Orthorhombic HfTeO5 from first principles

This crystal was derived from TiSO5 (Pnma) by replacing Ti by Hf, then replacing S by Te.

How was it computed?
Structure relaxed by PBE in the program VASP. Also run on that structure: the hybrid HSE06@PBE (GPAW) and r2SCAN (VASP). Relaxed separately: the machine-learned potential SevenNet-l3i5.

Computing times, on virtual CPUs of a shared server
Method | k-points | One run
PBE (VASP) | 2×4×3 | not given
r2SCAN (VASP) | 2×4×3 | not given
HSE06@PBE (GPAW) | 1×2×2 | 3.9 min on 8 CPUs
SevenNet-l3i5 | n/a | 1.4 s on 1 CPU
One run is the wall time to compute the 28-atom cell from scratch, at fixed geometry with those k-points, plus any analysis of its bands, orbitals and charges, which differs between methods.

Spin-orbit coupling is left out of the properties listed below, though the crystal holds Te.

Where are the atoms?
{"space_group": "Pnma (No. 62)", "abc_angstrom": [12.488, 5.87, 7.356], "angles": [90, 90, 90], "sites": [["O", "4c", 0.0889, 0.75, 0.3035], ["O", "4a", 0, 0, 0], ["O", "4c", 0.2026, 0.25, 0.9867], ["O", "8d", 0.1212, 0.0128, 0.6492], ["Te", "4c", 0.347, 0.25, 0.0278], ["Hf", "4c", 0.0534, 0.25, 0.8547]]}

Hf has 6 O at 1.93 to 2.22 Å; Te has 4 O at 1.83 Å.

What does the calculation predict?
Property | Method and value
Band gap (eV) | PBE gives 1.41, HSE06@PBE gives 3.19, r2SCAN gives 1.90
Formation energy (eV/atom) | PBE gives −1.893, SevenNet-l3i5 gives −1.884
Volume per atom (Å³) | PBE gives 19.26, SevenNet-l3i5 gives 19.26
Harmonic-mean electron mass (m_e) | PBE gives 0.590

In PBE the gap is direct; the valence edge is mainly O p; the conduction edge is mainly O p and Te s.

What is known of its stability?
At 0 K, SevenNet-l3i5 finds it unstable, with imaginary vibration at the zone centre (down to 53i cm⁻¹).